Relaxed structures: Au2Al

In Au2Al, one Al atom in 9 was replaced by Co, Ni or Cu. All runs used one cell of 27 atoms, in which the atoms and the lattice relaxed.

Co substituting for Al in Au2Al (I4/mmm), 1 in 9, spin-polarized, relaxed in r2SCAN:
{"group": "I4/mmm", "cell": {"a": 9.9, "c": 8.981}, "sites": [["Al", "8h", 0.1668, 0.1668, 0.5], ["Al", "8i", 0, 0.3259, 0], ["Au", "4e", 0, 0, 0.3448], ["Au", "16m", 0.1672, 0.1672, 0.1558], ["Au", "16n", 0, 0.3352, 0.3465], ["Co", "2a", 0, 0, 0]]}

Co substituting for Al in Au2Al (I4/mmm), 1 in 9, spin-polarized, relaxed in PBEsol:
{"group": "I4/mmm", "cell": {"a": 9.888, "c": 8.834}, "sites": [["Al", "8h", 0.167, 0.167, 0.5], ["Al", "8i", 0, 0.3266, 0], ["Au", "4e", 0, 0, 0.3434], ["Au", "16m", 0.1662, 0.1662, 0.1571], ["Au", "16n", 0, 0.3353, 0.3452], ["Co", "2a", 0, 0, 0]]}

Co substituting for Al in Au2Al (I4/mmm), 1 in 9, spin-polarized, relaxed in HSE06:
{"group": "I4/mmm", "cell": {"a": 9.852, "c": 9.093}, "sites": [["Al", "8h", 0.1666, 0.1666, 0.5], ["Al", "8i", 0, 0.3249, 0], ["Au", "4e", 0, 0, 0.3456], ["Au", "16m", 0.168, 0.168, 0.1555], ["Au", "16n", 0, 0.3356, 0.3474], ["Co", "2a", 0, 0, 0]]}

Ni substituting for Al in Au2Al (I4/mmm), 1 in 9, relaxed in r2SCAN:
{"group": "I4/mmm", "cell": {"a": 9.828, "c": 9.069}, "sites": [["Al", "8h", 0.1669, 0.1669, 0.5], ["Al", "8i", 0, 0.3257, 0], ["Au", "4e", 0, 0, 0.3461], ["Au", "16m", 0.1661, 0.1661, 0.1554], ["Au", "16n", 0, 0.3355, 0.3475], ["Ni", "2a", 0, 0, 0]]}

Ni substituting for Al in Au2Al (I4/mmm), 1 in 9, relaxed in PBEsol:
{"group": "I4/mmm", "cell": {"a": 9.801, "c": 8.972}, "sites": [["Al", "8h", 0.1671, 0.1671, 0.5], ["Al", "8i", 0, 0.326, 0], ["Au", "4e", 0, 0, 0.3453], ["Au", "16m", 0.1659, 0.1659, 0.1563], ["Au", "16n", 0, 0.3355, 0.3466], ["Ni", "2a", 0, 0, 0]]}

Ni substituting for Al in Au2Al (I4/mmm), 1 in 9, relaxed in HSE06:
{"group": "I4/mmm", "cell": {"a": 9.794, "c": 9.134}, "sites": [["Al", "8h", 0.1664, 0.1664, 0.5], ["Al", "8i", 0, 0.3251, 0], ["Au", "4e", 0, 0, 0.3465], ["Au", "16m", 0.1664, 0.1664, 0.1554], ["Au", "16n", 0, 0.3358, 0.3479], ["Ni", "2a", 0, 0, 0]]}

Cu substituting for Al in Au2Al (I4/mmm), 1 in 9, relaxed in r2SCAN (doubtful):
{"group": "I4/mmm", "cell": {"a": 9.864, "c": 9.04}, "sites": [["Al", "8h", 0.167, 0.167, 0.5], ["Al", "8i", 0, 0.3281, 0], ["Au", "4e", 0, 0, 0.346], ["Au", "16m", 0.1667, 0.1667, 0.1549], ["Au", "16n", 0, 0.3346, 0.3467], ["Cu", "2a", 0, 0, 0]]}

Cu substituting for Al in Au2Al (I4/mmm), 1 in 9, relaxed in PBEsol:
{"group": "I4/mmm", "cell": {"a": 9.836, "c": 8.945}, "sites": [["Al", "8h", 0.1671, 0.1671, 0.5], ["Al", "8i", 0, 0.3283, 0], ["Au", "4e", 0, 0, 0.3454], ["Au", "16m", 0.1663, 0.1663, 0.1558], ["Au", "16n", 0, 0.3347, 0.3459], ["Cu", "2a", 0, 0, 0]]}

Cu substituting for Al in Au2Al (I4/mmm), 1 in 9, relaxed in HSE06:
{"group": "I4/mmm", "cell": {"a": 9.835, "c": 9.109}, "sites": [["Al", "8h", 0.1667, 0.1667, 0.5], ["Al", "8i", 0, 0.3273, 0], ["Au", "4e", 0, 0, 0.3462], ["Au", "16m", 0.1672, 0.1672, 0.1549], ["Au", "16n", 0, 0.3349, 0.3472], ["Cu", "2a", 0, 0, 0]]}
